Monoclinic Hf3Zr3As3P2N from first principles

Hf3Zr3As3P2N was built from HfZrAsP (R3m) by replacing 33.3% of the P by N in an ordered pattern.

The DFT code relaxed the cell in r2SCAN, with the DFT code's soft PAW datasets, plane waves to 500 eV, Gaussian smearing of 0.1 eV. A copy was also relaxed with the hybrid HSE06 and PBEsol.

Computing times, on virtual CPUs of a shared AMD EPYC server
Method | k-points | One run
r2SCAN | 7×7×5 | 3.7 min on 1 CPU
PBEsol | 7×7×5 | 2.2 min on 1 CPU
r2SCAN+SOC | 7×7×5 | 2 min on 6 CPUs
HSE06 | 7×7×5 | 93 s on 12 CPUs
One run is the wall time to compute the 12-atom cell from scratch, at fixed geometry with those k-points, plus any analysis of its bands, orbitals and charges, which differs between methods.

The formation energy's elemental references include orthorhombic P. HSE06 tends to make a metal's bands too wide and its moments too large, so a GGA is often nearer to measurement. The density of states is a broadened average over interpolated bands, and can be 20% or more from the value at the Fermi level itself.

The crystal is monoclinic (Cm). Its primitive cell in extended XYZ format, in Å:
12
Lattice="5.4436 3.144 -0.0018 -5.4436 3.144 -0.0018 0 -2.0996 6.2949" pbc="T T T"
N 3.629 2.097 1.252
P -3.624 2.093 1.37
P -0.005 2.093 1.37
As 0.017 2.084 4.576
As 3.629 2.12 4.638
As -3.646 2.084 4.576
Zr -1.815 0.932 2.786
Zr 1.915 1.104 2.79
Zr -0.101 4.248 2.788
Hf 5.326 3.063 0.08
Hf -1.815 3.301 0.073
Hf 1.932 3.063 0.08

Property | r2SCAN | HSE06 | PBEsol
Formation energy (eV/atom) | −1.387 | −1.385 | −1.322
Volume per atom (Å³) | 17.95 | 17.78 | 17.46
Bulk modulus (GPa) | n/a | n/a | 151
Density of states within 0.4 eV of E_F (states/eV per atom) | 0.18 | 0.13 | 0.18
Shear modulus (GPa) | n/a | n/a | 94
Debye temperature from elasticity (K) | n/a | n/a | 415

It has no band gap in r2SCAN, and the states at the Fermi level are mainly Hf d and Zr d. It has none in HSE06 either.

At 0 K, r2SCAN finds no imaginary vibration at the zone centre. Its r2SCAN energy of mixing from HfZrAsP and HfZrAsN in the R3m structure is +45 meV/atom.